Relaxed structures: ScAl3N4

Biaxial strain was applied to ScAl3N4 in the (010) plane. Positive strain is tensile. Indices refer to the conventional cell of the ordered crystal (Amm2). On the cubic axes of the simpler crystal in which Al and Sc aren't told apart, (010) is of the type {110}. The atoms and the rest of the lattice relaxed, so that the only stress is the imposed one.

ScAl3N4 (Amm2), -1% biaxial strain in the (010) plane, relaxed in r2SCAN (VASP):
{"group": "Amm2", "cell": {"a": 3.142, "b": 6.437, "c": 8.922}, "sites": [["Al", "2b", 0.5, 0, 0.5009], ["Al", "4d", 0, 0.2459, 0.75], ["N", "2a", 0, 0, 0.3724], ["N", "2a", 0, 0, 0.8616], ["N", "4e", 0.5, 0.2342, 0.6311], ["Sc", "2b", 0.5, 0, 0.0029]]}

ScAl3N4 (Amm2), -1% biaxial strain in the (010) plane, relaxed in PBEsol (Quantum ESPRESSO):
{"group": "Amm2", "cell": {"a": 3.142, "b": 6.436, "c": 8.916}, "sites": [["Al", "2b", 0.5, 0, 0.5008], ["Al", "4d", 0, 0.2466, 0.7502], ["N", "2a", 0, 0, 0.3725], ["N", "2a", 0, 0, 0.8628], ["N", "4e", 0.5, 0.2356, 0.6304], ["Sc", "2b", 0.5, 0, 0.0027]]}

ScAl3N4 (Amm2), +1% biaxial strain in the (010) plane, relaxed in r2SCAN (VASP):
{"group": "Amm2", "cell": {"a": 3.206, "b": 6.348, "c": 9.103}, "sites": [["Al", "2b", 0.5, 0, 0.5023], ["Al", "4d", 0, 0.248, 0.7492], ["N", "2a", 0, 0, 0.3758], ["N", "2a", 0, 0, 0.8606], ["N", "4e", 0.5, 0.2374, 0.6324], ["Sc", "2b", 0.5, 0, 0.9981]]}

ScAl3N4 (Amm2), +1% biaxial strain in the (010) plane, relaxed in PBEsol (Quantum ESPRESSO):
{"group": "Amm2", "cell": {"a": 3.206, "b": 6.343, "c": 9.096}, "sites": [["Al", "2b", 0.5, 0, 0.5019], ["Al", "4d", 0, 0.2485, 0.7493], ["N", "2a", 0, 0, 0.3758], ["N", "2a", 0, 0, 0.8622], ["N", "4e", 0.5, 0.2386, 0.6317], ["Sc", "2b", 0.5, 0, 0.9982]]}

ScAl3N4 (Amm2), +2% biaxial strain in the (010) plane, relaxed in r2SCAN (VASP):
{"group": "Amm2", "cell": {"a": 3.237, "b": 6.311, "c": 9.193}, "sites": [["Al", "2b", 0.5, 0, 0.5027], ["Al", "4d", 0, 0.2486, 0.749], ["N", "2a", 0, 0, 0.3767], ["N", "2a", 0, 0, 0.8605], ["N", "4e", 0.5, 0.2385, 0.6328], ["Sc", "2b", 0.5, 0, 0.9965]]}

ScAl3N4 (Amm2), +2% biaxial strain in the (010) plane, relaxed in PBEsol (Quantum ESPRESSO):
{"group": "Amm2", "cell": {"a": 3.237, "b": 6.304, "c": 9.186}, "sites": [["Al", "2b", 0.5, 0, 0.5022], ["Al", "4d", 0, 0.249, 0.749], ["N", "2a", 0, 0, 0.3768], ["N", "2a", 0, 0, 0.8622], ["N", "4e", 0.5, 0.2397, 0.6322], ["Sc", "2b", 0.5, 0, 0.9965]]}

ScAl3N4 (Amm2), +2% biaxial strain in the (010) plane, other dimensions held, relaxed in r2SCAN (VASP):
{"group": "Amm2", "cell": {"a": 3.237, "b": 6.389, "c": 9.193}, "sites": [["Al", "2b", 0.5, 0, 0.5025], ["Al", "4d", 0, 0.2477, 0.7492], ["N", "2a", 0, 0, 0.3759], ["N", "2a", 0, 0, 0.8608], ["N", "4e", 0.5, 0.2377, 0.6323], ["Sc", "2b", 0.5, 0, 0.9978]]}

ScAl3N4 (Amm2), +2% biaxial strain in the (010) plane, other dimensions held, relaxed in PBEsol (Quantum ESPRESSO):
{"group": "Amm2", "cell": {"a": 3.237, "b": 6.387, "c": 9.186}, "sites": [["Al", "2b", 0.5, 0, 0.5021], ["Al", "4d", 0, 0.2482, 0.7493], ["N", "2a", 0, 0, 0.3759], ["N", "2a", 0, 0, 0.8624], ["N", "4e", 0.5, 0.239, 0.6316], ["Sc", "2b", 0.5, 0, 0.9978]]}
